Relaxed structures: Au5Ag6Cu

Films of Au5Ag6Cu with (001) faces were cut to different thicknesses. Each has the bulk's composition, and bare surfaces. Indices refer to the conventional cell of the ordered crystal (Immm). On the tetragonal axes of the simpler crystal in which Cu and Au aren't told apart, (001) is of the type {110}. The in-plane lattice was held at the bulk's, and all atoms relaxed.

The (001) surface of Au5Ag6Cu (Immm), 6.0 Å film, relaxed in r2SCAN:
12
Lattice="8.317 0 0 0 4.0118 0 0 0 17.0526" pbc="T T F"
Au 0 0 6.52
Ag 2.112 2.006 6.498
Ag 6.205 2.006 6.498
Au 4.158 0 6.71
Ag 2.058 0 8.526
Ag 6.259 0 8.526
Au 0 2.006 8.526
Cu 4.158 2.006 8.526
Au 4.158 0 10.343
Au 0 0 10.532
Ag 2.112 2.006 10.555
Ag 6.205 2.006 10.555

The (001) surface of Au5Ag6Cu (Immm), 6.0 Å film, relaxed in PBEsol:
12
Lattice="8.2215 0 0 0 3.967 0 0 0 17.0526" pbc="T T F"
Ag 2.088 1.984 6.522
Ag 6.134 1.984 6.522
Au 0 0 6.551
Au 4.111 0 6.704
Ag 2.049 0 8.526
Ag 6.173 0 8.526
Au 0 1.984 8.526
Cu 4.111 1.984 8.526
Au 4.111 0 10.349
Au 0 0 10.502
Ag 2.088 1.984 10.531
Ag 6.134 1.984 10.531

The (001) surface of Au5Ag6Cu (Immm), 12.0 Å film, relaxed in r2SCAN:
24
Lattice="8.317 0 0 0 4.0118 0 0 0 23.0755" pbc="T T F"
Au 0 0 6.496
Ag 2.122 2.006 6.45
Ag 6.195 2.006 6.45
Au 4.158 0 6.657
Ag 2.082 0 8.492
Ag 6.235 0 8.492
Au 0 2.006 8.485
Cu 4.158 2.006 8.483
Au 4.158 0 10.414
Ag 2.1 2.006 10.499
Ag 6.217 2.006 10.499
Au 0 0 10.567
Au 4.158 2.006 12.509
Ag 2.059 0 12.577
Ag 6.258 0 12.577
Au 0 2.006 12.662
Cu 0 0 14.592
Au 4.158 0 14.59
Ag 2.076 2.006 14.583
Ag 6.241 2.006 14.583
Au 0 2.006 16.419
Ag 2.036 0 16.625
Ag 6.281 0 16.625
Au 4.158 2.006 16.579

The (001) surface of Au5Ag6Cu (Immm), 12.0 Å film, relaxed in PBEsol:
24
Lattice="8.2215 0 0 0 3.967 0 0 0 23.0755" pbc="T T F"
Ag 2.095 1.984 6.512
Ag 6.126 1.984 6.512
Au 0 0 6.552
Au 4.111 0 6.695
Ag 2.066 0 8.527
Ag 6.156 0 8.527
Au 0 1.984 8.514
Cu 4.111 1.984 8.52
Au 4.111 0 10.444
Ag 2.075 1.984 10.511
Ag 6.147 1.984 10.511
Au 0 0 10.566
Au 4.111 1.984 12.509
Ag 2.036 0 12.565
Ag 6.185 0 12.565
Au 0 1.984 12.631
Ag 2.045 1.984 14.549
Ag 6.177 1.984 14.549
Cu 0 0 14.556
Au 4.111 0 14.562
Au 0 1.984 16.38
Au 4.111 1.984 16.524
Ag 2.016 0 16.564
Ag 6.206 0 16.564

The (001) surface of Au5Ag6Cu (Immm), 18.1 Å film, relaxed in r2SCAN:
36
Lattice="8.317 0 0 0 4.0118 0 0 0 29.0985" pbc="T T F"
Ag 2.116 2.006 6.417
Ag 6.201 2.006 6.417
Au 0 0 6.467
Au 4.158 0 6.63
Ag 2.083 0 8.457
Ag 6.234 0 8.457
Au 0 2.006 8.457
Cu 4.158 2.006 8.456
Au 4.158 0 10.377
Au 0 0 10.527
Ag 2.101 2.006 10.467
Ag 6.216 2.006 10.467
Ag 2.06 0 12.535
Ag 6.257 0 12.535
Au 4.158 2.006 12.488
Au 0 2.006 12.629
Cu 0 0 14.549
Au 4.158 0 14.549
Ag 2.059 2.006 14.549
Ag 6.258 2.006 14.549
Au 0 2.006 16.47
Ag 2.06 0 16.563
Ag 6.257 0 16.563
Au 4.158 2.006 16.611
Au 0 0 18.572
Ag 2.101 2.006 18.632
Ag 6.216 2.006 18.632
Au 4.158 0 18.722
Ag 2.083 0 20.641
Ag 6.234 0 20.641
Au 0 2.006 20.641
Cu 4.158 2.006 20.642
Au 4.158 0 22.468
Au 0 0 22.632
Ag 2.116 2.006 22.681
Ag 6.201 2.006 22.681

The (001) surface of Au5Ag6Cu (Immm), 18.1 Å film, relaxed in PBEsol:
36
Lattice="8.2215 0 0 0 3.967 0 0 0 29.0985" pbc="T T F"
Au 0 0 6.543
Ag 2.091 1.984 6.498
Ag 6.131 1.984 6.498
Au 4.111 0 6.685
Ag 2.067 0 8.515
Ag 6.155 0 8.515
Au 0 1.984 8.508
Cu 4.111 1.984 8.512
Au 4.111 0 10.433
Ag 2.076 1.984 10.505
Ag 6.146 1.984 10.505
Au 0 0 10.553
Au 4.111 1.984 12.515
Ag 2.037 0 12.553
Ag 6.185 0 12.553
Au 0 1.984 12.63
Cu 0 0 14.549
Au 4.111 0 14.549
Ag 2.028 1.984 14.549
Ag 6.193 1.984 14.549
Ag 2.037 0 16.545
Ag 6.185 0 16.545
Au 0 1.984 16.469
Au 4.111 1.984 16.583
Au 0 0 18.546
Ag 2.076 1.984 18.594
Ag 6.146 1.984 18.594
Au 4.111 0 18.665
Ag 2.067 0 20.584
Ag 6.155 0 20.584
Au 0 1.984 20.591
Cu 4.111 1.984 20.587
Au 4.111 0 22.414
Au 0 0 22.555
Ag 2.091 1.984 22.6
Ag 6.131 1.984 22.6
